Ga4O3Se3 (R32)

This crystal was modelled from Ga4O3S3 (R32; itself made from In2O3 by substitution) by replacing S by Se.

We optimised the atoms and lattice with plane-wave r2SCAN in VASP, keeping the symmetry. For comparison we relaxed it with the machine-learned potential SevenNet-l3i5.

Computing times, on virtual CPUs of a shared Intel Xeon server
Method | k-points | One run
r2SCAN (VASP) | 7×7×7 | 2.3 min on 4 CPUs
SevenNet-l3i5 | n/a | under 1 s on 1 CPU
One run is the wall time to compute the 10-atom cell from scratch, at fixed geometry with those k-points, plus any analysis of its bands, orbitals and charges, which differs between methods.

A machine-learned potential finds that this structure, once disturbed, distorts and gains at least 340 meV per atom. The density of states is a broadened average over interpolated bands, and can be 20% or more from the value at the Fermi level itself.

The crystal is trigonal (R32). Its primitive cell in JSON:
{"lattice_angstrom": [[2.8827, 1.6643, 5.3361], [-2.8827, 1.6643, 5.3361], [0.0, -3.3286, 5.3361]], "species": ["O", "O", "O", "Se", "Se", "Se", "Ga", "Ga", "Ga", "Ga"], "fractional": [[0.705, 0.0, 0.295], [0.295, 0.705, 0.0], [0.0, 0.295, 0.705], [0.8064, 0.5, 0.1936], [0.5, 0.1936, 0.8064], [0.1936, 0.8064, 0.5], [0.3765, 0.3765, 0.3765], [0.6235, 0.6235, 0.6235], [0.084, 0.084, 0.084], [0.916, 0.916, 0.916]]}

Formation energy (eV/atom): r2SCAN gives −0.817, SevenNet-l3i5 gives −0.749
Volume per atom (Å³): r2SCAN gives 15.36, SevenNet-l3i5 gives 16.31
Density of states at E_F (states/eV per atom): r2SCAN gives 0.17

It has no band gap in r2SCAN, and the states at the Fermi level are mainly Se p.

At 0 K, SevenNet-l3i5 finds it unstable, with imaginary vibration at the zone centre (down to 199i cm⁻¹).